Relaxed structures from a DFT study of interstitial Ni in MgO (Fm-3m)

They can include metastable forms and reference structures, such as a clean host or a free molecule. Learned potentials proposed many of the starting structures, and made any amorphous part.

A periodic cell (Mg39NiO39, charge +3, net moment 3 μB), relaxed in DD-RSH-CAM:
79
Lattice="-6.306 4.204 6.306 -6.306 -6.306 4.204 6.306 4.204 6.306" pbc="T T T"
Mg -1.814 -0.287 1.807
O -2.086 -2.147 2.093
O 0.048 -0.019 2.086
Ni -3.146 1.073 3.171
Mg -4.212 -4.222 4.203
O -4.219 -2.159 4.216
Mg -2.105 -2.16 4.206
O -2.118 0.04 4.179
Mg 0.068 0.007 4.203
O -4.196 2.082 4.176
O 0.069 2.117 4.214
Mg 2.122 2.094 4.206
Mg -4.514 -0.305 4.481
Mg -1.769 2.404 4.518
Mg -6.239 -4.215 6.3
O -4.196 -4.219 6.302
O -6.317 -2.119 6.303
O -2.121 -2.072 6.284
O -4.222 -0.009 6.339
O -0.018 0.026 6.291
O -6.301 2.099 6.289
O 2.122 2.121 6.339
O 0.011 4.203 6.319
Mg -4.192 -2.173 6.362
Mg -6.38 0.007 6.359
Mg -2.108 0.014 6.365
Mg -4.206 2.105 6.354
O -2.088 2.118 6.36
Mg 0.084 2.102 6.393
O -8.389 -2.059 8.413
O -4.186 -2.102 8.403
Mg -2.095 -2.106 8.39
Mg -6.224 -2.038 8.393
Mg -8.427 -0.003 8.403
O -6.309 -0.002 8.402
Mg -4.191 0.001 8.401
O -2.096 -0.001 8.405
Mg -0.002 -0.005 8.406
Mg -6.237 2.043 8.412
Mg 2.112 2.03 8.424
O -4.19 2.1 8.4
Mg -2.097 2.103 8.42
O 0.026 2.116 8.434
Mg -4.192 4.207 8.398
O -2.117 4.203 8.418
Mg -0.076 4.201 8.416
O 2.131 4.245 8.456
Mg -4.201 -2.106 10.446
Mg -6.382 -0.009 10.443
Mg -2.109 -0.018 10.444
Mg -4.196 2.168 10.441
O -10.496 -2.121 10.478
O -2.093 -2.12 10.457
O -8.424 0 10.505
O -4.223 0.004 10.457
O -0.023 -0.03 10.52
Mg -0.08 2.016 10.509
O -6.32 2.115 10.506
O -2.124 2.067 10.524
O -4.195 4.212 10.507
Mg -2.122 4.194 10.501
O -0.062 4.188 10.522
O -2.113 6.303 10.495
Mg -0.068 6.308 10.5
Mg -8.425 -2.036 10.583
Mg -4.518 0.285 12.309
Mg -2.114 6.241 12.54
Mg -8.428 0.005 12.615
O -6.37 0.009 12.592
O -2.119 -0.032 12.637
O -4.221 2.144 12.59
Mg -6.382 2.18 12.607
Mg -2.106 2.152 12.605
Mg -4.209 4.212 12.606
O -2.119 4.198 12.609
O -6.287 2.088 14.684
Mg -4.199 2.156 14.696
O -4.215 4.196 14.71
Mg -6.238 2.097 16.736

A periodic cell (Mg39NiO39, charge +2, net moment 2 μB), relaxed in DD-RSH-CAM:
79
Lattice="-6.306 4.204 6.306 -6.306 -6.306 4.204 6.306 4.204 6.306" pbc="T T T"
Mg -1.921 -0.167 1.938
O -2.097 -2.129 2.099
O 0.039 -0.018 2.088
Ni -3.249 1.206 3.315
Mg -4.209 -4.231 4.199
O -4.216 -2.189 4.212
Mg -2.09 -2.134 4.199
O -2.058 -0.003 4.176
Mg 0.05 -0.011 4.196
O 0.126 2.115 4.216
Mg 2.143 2.087 4.208
O -4.373 2.209 4.294
Mg -4.489 -0.332 4.421
Mg -1.704 2.366 4.465
Mg -6.259 -4.222 6.291
O -4.192 -4.22 6.304
O -6.301 -2.119 6.305
O -2.116 -2.09 6.284
Mg -6.371 0.002 6.341
O -4.22 -0.017 6.309
Mg -2.101 0.007 6.314
O 0.001 0.019 6.292
O -6.33 2.095 6.313
Mg -4.228 2.118 6.332
O -2.074 2.116 6.326
O 2.131 2.105 6.333
O 0.017 4.201 6.304
Mg -4.187 -2.175 6.355
Mg 0.097 2.097 6.387
O -8.382 -2.08 8.413
O -4.177 -2.098 8.404
Mg -2.099 -2.095 8.396
Mg -6.212 -2.038 8.393
Mg -8.422 -0.008 8.397
O -6.304 -0.002 8.392
Mg -4.182 0.009 8.382
O -2.097 0.008 8.391
Mg -0.004 -0.01 8.402
Mg -6.277 2.072 8.397
O -4.197 2.103 8.385
Mg -2.099 2.099 8.402
O 0.017 2.101 8.426
Mg 2.115 2.059 8.416
Mg -4.189 4.208 8.393
O -2.098 4.198 8.408
Mg -0.032 4.199 8.409
O 2.113 4.226 8.44
Mg -6.376 -0.005 10.434
O -4.219 0.002 10.428
Mg -4.194 2.153 10.437
O -10.502 -2.099 10.504
Mg -4.19 -2.114 10.478
O -2.098 -2.114 10.488
O -8.416 -0.003 10.496
Mg -2.102 -0.021 10.469
O -0.016 -0.025 10.508
Mg -0.078 2.014 10.508
O -6.301 2.099 10.497
O -2.12 2.069 10.508
O -4.193 4.198 10.501
Mg -2.118 4.187 10.503
O -0.062 4.172 10.52
O -2.106 6.3 10.504
Mg -0.072 6.322 10.517
Mg -8.418 -2.055 10.559
Mg -4.482 0.226 12.288
Mg -8.421 -0.001 12.608
O -6.364 0.009 12.58
O -2.066 -0.031 12.611
O -4.221 2.116 12.588
Mg -2.103 2.105 12.605
Mg -6.367 2.161 12.606
Mg -4.2 4.196 12.604
O -2.118 4.185 12.611
Mg -2.105 6.27 12.585
O -6.329 2.117 14.693
Mg -4.228 2.142 14.714
O -4.206 4.195 14.704
Mg -6.277 2.097 16.774

A periodic cell (Mg39NiO39, charge +1, net moment 1 μB), relaxed in DD-RSH-CAM:
79
Lattice="-6.306 4.204 6.306 -6.306 -6.306 4.204 6.306 4.204 6.306" pbc="T T T"
Mg -2.022 -0.112 1.991
O -2.103 -2.131 2.087
O 0.015 -0.019 2.085
Ni -3.035 1.392 3.515
Mg -4.221 -4.217 4.191
O -4.231 -2.157 4.2
Mg -2.094 -2.132 4.193
O -2.025 -0.107 4.181
Mg 0.028 -0.026 4.19
O 0.136 2.116 4.217
Mg 2.137 2.087 4.198
Mg -4.42 -0.228 4.271
Mg -1.631 2.483 4.576
Mg -6.281 -4.227 6.283
O -4.197 -4.217 6.296
O -6.302 -2.113 6.306
Mg -4.193 -2.143 6.309
O -2.113 -2.105 6.292
Mg -6.35 0.003 6.306
O -4.217 -0.014 6.271
Mg -2.102 -0.01 6.282
O 0.007 0.004 6.297
O -6.349 2.092 6.318
Mg -4.241 2.111 6.305
O 2.126 2.089 6.317
O -0.01 4.184 6.277
Mg 2.112 4.187 6.288
O 4.198 4.182 6.281
O -2.067 2.12 6.367
Mg 0.115 2.072 6.409
O -4.179 -2.089 8.392
Mg -2.109 -2.093 8.394
O -8.375 -2.035 8.421
Mg -6.187 -2 8.374
Mg -8.423 0.002 8.388
O -6.296 0.01 8.386
Mg -4.183 0.016 8.38
O -2.109 0.002 8.386
Mg -0.011 -0.017 8.402
Mg -6.293 2.086 8.393
O -4.201 2.097 8.383
Mg -2.102 2.095 8.41
O 0.011 2.088 8.422
Mg 2.117 2.071 8.41
Mg -4.211 4.198 8.402
O -2.112 4.206 8.412
Mg -0.033 4.19 8.403
O 2.058 4.188 8.397
O -10.506 -2.093 10.512
O -8.42 0.005 10.5
Mg -6.353 0.003 10.454
O -4.233 -0.011 10.455
Mg -2.105 -0.024 10.475
O -0.004 -0.022 10.492
Mg -0.058 2.034 10.507
O -6.294 2.081 10.495
Mg -4.206 2.111 10.467
O -2.12 2.077 10.498
O -4.197 4.184 10.501
Mg -2.119 4.179 10.502
O -0.059 4.161 10.51
O -2.117 6.296 10.5
Mg -0.085 6.315 10.51
Mg -8.435 -2.022 10.589
O 1.855 6.41 10.602
Mg -4.409 0.068 12.394
O -2.039 -0.025 12.513
Mg -8.424 0.008 12.61
O -6.362 -0.007 12.569
Mg -6.342 2.12 12.601
O -4.217 2.071 12.592
Mg -2.108 2.077 12.598
Mg -4.197 4.177 12.6
O -2.118 4.178 12.6
Mg -2.112 6.277 12.595
O -6.349 2.123 14.695
Mg -4.242 2.11 14.711
O -4.212 4.184 14.698
Mg -6.302 2.09 16.788

A periodic cell (Mg39NiO39), relaxed in DD-RSH-CAM:
79
Lattice="-6.306 4.204 6.306 -6.306 -6.306 4.204 6.306 4.204 6.306" pbc="T T T"
O -2.104 -2.127 2.079
Mg -2.082 -0.02 2.089
O 0.032 -0.004 2.07
Ni -3.153 1.051 4.065
Mg -4.215 -4.23 4.185
O -4.252 -2.224 4.201
Mg -2.073 -2.157 4.186
O -1.885 -0.207 4.161
Mg 0.065 -0.031 4.183
O 0.129 2.143 4.197
Mg 2.135 2.096 4.199
Mg -4.595 -0.382 4.311
Mg -1.711 2.484 4.322
Mg -2.103 0.004 6.236
Mg -4.207 2.101 6.234
Mg -6.293 -4.219 6.271
O -4.203 -4.217 6.296
Mg -4.194 -2.16 6.337
O -6.305 -2.104 6.292
O -2.11 -2.116 6.291
O -4.29 -0.081 6.335
Mg -6.367 0.01 6.336
O 0.019 0.008 6.29
O -6.331 2.096 6.291
Mg 0.061 2.099 6.349
O 2.113 2.084 6.293
O -2.013 2.189 6.335
Mg 2.106 4.195 6.306
O 4.197 4.198 6.302
O 2.028 4.128 8.346
O -4.176 -2.095 8.411
Mg -2.106 -2.079 8.389
O -8.363 -1.982 8.398
Mg -6.196 -1.993 8.393
Mg -8.413 0.025 8.399
O -6.298 0.026 8.406
Mg -4.189 0.02 8.385
O -2.119 0.014 8.373
Mg -0.025 -0.006 8.376
Mg -6.291 2.107 8.389
O -4.193 2.101 8.365
Mg -2.107 2.11 8.375
O -0.006 2.086 8.416
Mg 2.104 2.077 8.382
Mg -4.198 4.196 8.378
O -2.108 4.221 8.395
Mg -0.021 4.205 8.37
O -10.503 -2.087 10.489
O -6.3 -2.089 10.474
Mg -8.406 -2.042 10.542
O -8.404 0.004 10.503
Mg -6.287 0.005 10.504
O -4.193 -0.012 10.499
Mg -2.116 -0.021 10.496
O -0.012 -0.03 10.478
Mg -0.116 1.986 10.489
O -6.26 2.062 10.492
Mg -4.2 2.086 10.491
O -2.133 2.089 10.472
O -4.192 4.194 10.486
Mg -2.136 4.197 10.488
O -0.13 4.158 10.502
O -2.115 6.313 10.498
Mg -0.066 6.334 10.487
O 1.884 6.512 10.468
O -2.038 0.06 12.541
Mg -8.415 0.005 12.602
O -6.338 -0.003 12.586
Mg -4.226 0.012 12.598
Mg -6.308 2.106 12.592
O -4.199 2.122 12.585
Mg -2.111 2.111 12.577
Mg -4.198 4.197 12.594
O -2.114 4.204 12.598
Mg -2.112 6.307 12.603
O -6.356 2.141 14.693
Mg -4.235 2.157 14.687
O -4.214 4.205 14.693
Mg -6.312 2.093 16.793

A periodic cell (Mg39NiO39, charge +4, net moment 4 μB), relaxed in DD-RSH-CAM:
79
Lattice="-6.306 4.204 6.306 -6.306 -6.306 4.204 6.306 4.204 6.306" pbc="T T T"
Mg -1.795 -0.312 1.819
O -2.082 -2.168 2.106
O 0.07 -0.017 2.087
Ni -3.144 1.052 3.168
Mg -4.209 -4.261 4.059
Mg -2.095 -2.172 4.219
O -2.112 0.023 4.179
Mg 0.072 0 4.199
O -4.181 2.078 4.174
O 0.084 2.112 4.201
O -4.212 -2.215 4.274
Mg 2.125 2.118 4.367
Mg -4.505 -0.329 4.474
Mg -1.774 2.389 4.516
Mg -6.33 -4.222 6.305
O -4.193 -4.224 6.31
O -6.298 -2.137 6.315
O -2.122 -2.093 6.297
O -4.214 -0.02 6.342
O -0.01 0.023 6.287
O -6.292 2.088 6.291
Mg -4.195 2.081 6.343
O -4.18 4.181 6.277
O 0.017 4.192 6.33
O 4.223 4.174 6.265
Mg -4.185 -2.076 6.413
Mg -6.378 0.002 6.358
Mg -2.093 0.009 6.367
O -2.077 2.106 6.366
Mg 0.073 2.097 6.411
O 2.128 2.114 6.362
Mg -2.103 4.254 6.382
O -8.386 -2.067 8.414
O -4.184 -2.119 8.423
Mg -2.083 -2.116 8.403
Mg -6.232 -2.048 8.405
Mg -8.403 -0.016 8.397
O -6.3 -0.013 8.408
Mg -4.182 -0.002 8.419
O -2.084 -0.015 8.41
Mg -0.003 -0.016 8.396
Mg -6.237 2.021 8.417
Mg 2.119 2.031 8.421
O -4.185 2.078 8.402
Mg -2.081 2.084 8.429
O 0.034 2.099 8.45
Mg -4.181 4.096 8.367
O -2.115 4.205 8.418
Mg -0.055 4.185 8.427
O 2.135 4.202 8.472
Mg -6.369 -0.022 10.45
Mg -2.11 -0.03 10.446
Mg -4.188 2.156 10.447
Mg -4.195 -2.098 10.482
O -8.439 -0.013 10.529
O -4.215 -0.006 10.468
O 0.008 -0.045 10.538
Mg -0.074 2.001 10.526
O -6.307 2.106 10.508
O -2.12 2.059 10.526
Mg -2.115 4.192 10.495
O -0.052 4.178 10.528
O -4.191 4.253 10.463
O -2.125 6.3 10.488
Mg -0.05 6.298 10.508
Mg -4.497 0.295 12.32
Mg -8.341 -0.001 12.622
O -6.345 0 12.601
O -2.124 -0.037 12.632
Mg -6.37 2.181 12.607
O -4.212 2.155 12.58
Mg -2.103 2.154 12.604
Mg -4.204 4.203 12.616
O -2.117 4.194 12.605
Mg -2.091 6.232 12.556
O -6.277 2.08 14.683
Mg -4.191 2.133 14.681
O -4.205 4.188 14.69
Mg -6.232 2.084 16.735
